Crystal record: MgMnGa2As2 (Pnma)

The starting structure is that of MgCuAs (Pnma), with the Mg on one of its sites replaced by Mn, and Cu replaced by Ga.

VASP relaxed the atoms and the lattice in PBE, with PBE PAW potentials (Mg, Mn_pv, Ga_d, As), a 520 eV cutoff, Gaussian smearing of 0.1 eV and 2×8×3 k-points along the computed cell's own vectors. The spins are collinear and spin–orbit coupling is left out, so no moment has an orbital part. An atom's moment is the part within a sphere round it, so the atoms' moments needn't add up to the cell's. In a test, such moments on V to Ni lay typically 0.2 to 0.4 μB from measured ordered moments. In a test, a search of spin orders like the one below ended with antiparallel spins for three in four known antiferromagnets, and with parallel ones for seven in eight ferromagnets.

Computing times, on virtual CPUs of a shared Intel Xeon server
Method | k-points | Work | Runs | Total CPU time
PBE (VASP) | 2×8×3 | 1 cell of 24 atoms, relaxed | 11 | 8.3 h
A total includes any relaxation, mostly from another method's geometry, and further runs for band edges, spin states, other properties or references, whose cells and meshes can differ.

The atoms moved far, or the cell changed much in shape, as it relaxed. So its bonds may not be those of the starting structure. The PBE formation energy is against the pure elements, each relaxed by the same method, and has no fitted corrections. In a test on known compounds, such values lay typically 0.05 eV per atom from measured enthalpies, and over 0.18 in one case of ten. It doesn't show whether the crystal is stable against other compounds.

Property | Method and value
Net spin moment of the 24-atom cell | PBE gives 0.00 μB
Formation energy | PBE gives −0.121 eV/atom
Volume | PBE gives 18.36 Å³ per atom

In PBE the state given has antiparallel spins that cancel, and no gap or one of under 0.1 eV. Its spins started with sizes of 4 μB on Mn. The crystal was first relaxed from a start with parallel spins, and two other patterns of signs were then tried at that geometry. The lower lay 2 meV per atom of Mn below the first state, so it was relaxed in its turn and is the one given. The first had parallel spins, with a net moment of 10.80 μB for this cell. So small a difference leaves the true order open. The relaxation kept the symmetry of the atoms and their starting spins. Any distortions of under 0.02 Å were then averaged out.

The crystal is orthorhombic (Pnma). Its 24-atom cell in fractional coordinates:
a, b, c = 15.229, 3.495, 8.28 Å; α, β, γ = 90°, 90°, 90°
Mg 0.45 0.25 0.3291
Mg 0.05 0.75 0.8291
Mg 0.55 0.75 0.6709
Mg 0.95 0.25 0.1709
Mn 0.2139 0.25 0.1618
Mn 0.2861 0.75 0.6618
Mn 0.7861 0.75 0.8382
Mn 0.7139 0.25 0.3382
Ga 0.437 0.25 0.9599
Ga 0.1961 0.25 0.4878
Ga 0.063 0.75 0.4599
Ga 0.937 0.25 0.5401
Ga 0.6961 0.25 0.0122
Ga 0.563 0.75 0.0401
Ga 0.8039 0.75 0.5122
Ga 0.3039 0.75 0.9878
As 0.4052 0.25 0.6572
As 0.5948 0.75 0.3428
As 0.0948 0.75 0.1572
As 0.1975 0.25 0.8331
As 0.3025 0.75 0.3331
As 0.6975 0.25 0.6669
As 0.9052 0.25 0.8428
As 0.8025 0.75 0.1669

Spin moments in μB, in the same order of atoms:
PBE: 0.00 0.00 0.00 0.00 2.85 2.85 −2.85 −2.85 0.00 −0.06 0.00 0.00 0.06 0.00 0.06 −0.06 −0.06 0.06 −0.06 −0.07 −0.07 0.07 0.06 0.07